Relaxed structures: Rb2SnBr6

In Rb2SnBr6, every Sn atom was replaced by Pd or Te. Each began in the structure of Rb2SnBr6, and the atoms and the lattice relaxed within its symmetry.

Rb2SnBr6 (Fm-3m), relaxed in PBEsol (VASP):
{"group": "Fm-3m", "cell": {"a": 10.627}, "sites": [["Br", "24e", 0, 0, 0.2463], ["Rb", "8c", 0.25, 0.25, 0.25], ["Sn", "4a", 0, 0, 0]]}

Rb2PdBr6 (Fm-3m), relaxed in PBEsol (VASP):
{"group": "Fm-3m", "cell": {"a": 10.317}, "sites": [["Br", "24e", 0, 0, 0.2394], ["Pd", "4a", 0, 0, 0], ["Rb", "8c", 0.25, 0.25, 0.25]]}

Rb2PdBr6 (Fm-3m), relaxed in PBE (GPAW):
{"group": "Fm-3m", "cell": {"a": 10.711}, "sites": [["Br", "24e", 0, 0, 0.2345], ["Pd", "4a", 0, 0, 0], ["Rb", "8c", 0.25, 0.25, 0.25]]}
